Monoclinic VAsO4F from first principles

The starting structure is that of VPO4F (C2/c), with P replaced by As.

VASP relaxed the atoms and the lattice in PBE+U, with PBE PAW potentials (O, F, V_pv, As), a 520 eV cutoff, Gaussian smearing of 0.05 eV, U = 3.25 eV on V d and 5×5×4 k-points along the computed cell's own vectors. r2SCAN was run once at that geometry, with no U, from the same starting spins. The spins are collinear and spin–orbit coupling is left out, so no moment has an orbital part. An atom's moment is the part within a sphere round it, so the atoms' moments needn't add up to the cell's. In a test, such moments on V to Ni lay typically 0.2 to 0.4 μB from measured ordered moments. In a test, a search of spin orders like the one below ended with antiparallel spins for three in four known antiferromagnets, and with parallel ones for seven in eight ferromagnets.

Computing times, on virtual CPUs of a shared Intel Xeon server
Method | k-points | Work | Runs | Total CPU time
PBE+U (VASP) | 5×5×4 | 1 cell of 14 atoms, relaxed | 5 | 4 h
r2SCAN (VASP) | 5×5×4 | 1 cell of 14 atoms, fixed geometry | 1 | 56 min
A total includes any relaxation, mostly from another method's geometry, and further runs for band edges, spin states, other properties or references, whose cells and meshes can differ.

The PBE+U formation energy is against the pure elements, each relaxed by the same method but with no U on V. It includes the fitted corrections of Wang et al. (2021) that the Materials Project uses: −0.687 eV for each O, −0.462 eV for each F and −1.700 eV for each V. In a test on known compounds, such values lay typically 0.05 eV per atom from measured enthalpies, and over 0.18 in one case of ten. It doesn't show whether the crystal is stable against other compounds.

The crystal is monoclinic, C2/c (No. 15), with a = 7.515 Å, b = 7.544 Å, c = 7.445 Å, β = 118.4°. These and the sites are of the conventional cell, and the computed one has 14 atoms.

Element | Site | Position | Spin moment in PBE+U (μB) | Spin moment in r2SCAN (μB)
O | 8f | 0.3164, 0.0022, 0.5514 | 0.00 | 0.00
O | 8f | 0.1126, 0.2369, 0.1537 | −0.04 | −0.05
F | 4e | 0, 0.1822, 3/4 | 0.01 | 0.02
V | 4c | 1/4, 1/4, 0 | 1.03 | 1.02
As | 4e | 0, 0.3808, 1/4 | 0.01 | 0.02

Property | Method and value
Net spin moment of the 14-atom cell | PBE+U gives 2.00 μB, r2SCAN gives 1.99 μB
Formation energy | PBE+U gives −2.159 eV/atom
Volume | PBE+U gives 13.25 Å³ per atom

In PBE+U the state given has parallel spins, and a gap at the computed k-points. Its spins started with sizes of 3 μB on V. The crystal was first relaxed from a start with parallel spins, and two other patterns of signs were then tried at that geometry. The first state is the one given. The nearest other had antiparallel spins that cancel, and lay within 1 meV per atom of V of it, above or below. So small a difference leaves the true order open. The relaxation kept the symmetry of the atoms and their starting spins. Any distortions of under 0.02 Å were then averaged out.